Relaxed structures: CdZn5S6

Biaxial strain was applied to CdZn5S6 in the (100) plane. Positive strain is tensile. Indices refer to the conventional cell of the ordered crystal (Cm). On the hexagonal axes of the simpler crystal in which Zn and Cd aren't told apart, (100) is of the type {10-10}. The atoms and the rest of the lattice relaxed, so that the only stress is the imposed one.

CdZn5S6 (Cm), relaxed in PBE (VASP):
{"group": "Cm", "cell": {"a": 20.352, "b": 3.892, "c": 6.395, "beta": 90.07}, "sites": [["Cd", "2a", 0.0542, 0.5, 0.9968], ["S", "2a", 0.0546, 0.5, 0.5995], ["S", "2a", 0.1197, 0, 0.1348], ["S", "2a", 0.2234, 0, 0.6289], ["S", "2a", 0.2779, 0.5, 0.1296], ["S", "2a", 0.3883, 0.5, 0.6286], ["S", "2a", 0.4369, 0, 0.1299], ["Zn", "2a", 0.1135, 0, 0.5], ["Zn", "2a", 0.2261, 0, 0.9999], ["Zn", "2a", 0.278, 0.5, 0.5022], ["Zn", "2a", 0.3856, 0.5, 0.0002], ["Zn", "2a", 0.4419, 0, 0.4996]]}

CdZn5S6 (Cm), +0.8% biaxial strain in the (100) plane, relaxed in PBE (VASP):
{"group": "Cm", "cell": {"a": 20.219, "b": 3.924, "c": 6.446, "beta": 90.07}, "sites": [["Cd", "2a", 0.0544, 0.5, 0.9955], ["S", "2a", 0.0552, 0.5, 0.6001], ["S", "2a", 0.1189, 0, 0.1354], ["S", "2a", 0.2239, 0, 0.6295], ["S", "2a", 0.2772, 0.5, 0.1301], ["S", "2a", 0.3889, 0.5, 0.6292], ["S", "2a", 0.4363, 0, 0.1306], ["Zn", "2a", 0.1136, 0, 0.4992], ["Zn", "2a", 0.226, 0, 0.9997], ["Zn", "2a", 0.2781, 0.5, 0.5018], ["Zn", "2a", 0.3856, 0.5, 0], ["Zn", "2a", 0.4419, 0, 0.4989]]}

CdZn5S6 (Cm), +1.6% biaxial strain in the (100) plane, relaxed in PBE (VASP):
{"group": "Cm", "cell": {"a": 20.087, "b": 3.955, "c": 6.497, "beta": 90.07}, "sites": [["Cd", "2a", 0.0544, 0.5, 0.9943], ["S", "2a", 0.0559, 0.5, 0.6007], ["S", "2a", 0.1182, 0, 0.1359], ["S", "2a", 0.2245, 0, 0.6301], ["S", "2a", 0.2766, 0.5, 0.1306], ["S", "2a", 0.3895, 0.5, 0.6298], ["S", "2a", 0.4357, 0, 0.1311], ["Zn", "2a", 0.1137, 0, 0.4985], ["Zn", "2a", 0.2258, 0, 0.9996], ["Zn", "2a", 0.2782, 0.5, 0.5014], ["Zn", "2a", 0.3856, 0.5, 0.9997], ["Zn", "2a", 0.442, 0, 0.4983]]}

CdZn5S6 (Cm), +2.4% biaxial strain in the (100) plane, relaxed in PBE (VASP):
{"group": "Cm", "cell": {"a": 19.962, "b": 3.986, "c": 6.549, "beta": 90.08}, "sites": [["Cd", "2a", 0.0546, 0.5, 0.9932], ["S", "2a", 0.0565, 0.5, 0.6012], ["S", "2a", 0.1174, 0, 0.1364], ["S", "2a", 0.225, 0, 0.6306], ["S", "2a", 0.276, 0.5, 0.131], ["S", "2a", 0.3901, 0.5, 0.6303], ["S", "2a", 0.4353, 0, 0.1316], ["Zn", "2a", 0.1137, 0, 0.4978], ["Zn", "2a", 0.2257, 0, 0.9995], ["Zn", "2a", 0.2782, 0.5, 0.5011], ["Zn", "2a", 0.3856, 0.5, 0.9996], ["Zn", "2a", 0.4421, 0, 0.4977]]}

CdZn5S6 (Cm), +2.4% biaxial strain in the (100) plane, other dimensions held, relaxed in PBE (VASP):
{"group": "Cm", "cell": {"a": 20.352, "b": 3.986, "c": 6.549, "beta": 90.07}, "sites": [["Cd", "2a", 0.0546, 0.5, 0.9952], ["S", "2a", 0.0557, 0.5, 0.601], ["S", "2a", 0.1183, 0, 0.1356], ["S", "2a", 0.2242, 0, 0.6296], ["S", "2a", 0.2769, 0.5, 0.1298], ["S", "2a", 0.3892, 0.5, 0.6292], ["S", "2a", 0.4362, 0, 0.1305], ["Zn", "2a", 0.1136, 0, 0.4984], ["Zn", "2a", 0.2256, 0, 0.0001], ["Zn", "2a", 0.2782, 0.5, 0.5018], ["Zn", "2a", 0.3855, 0.5, 0.0004], ["Zn", "2a", 0.4421, 0, 0.4984]]}
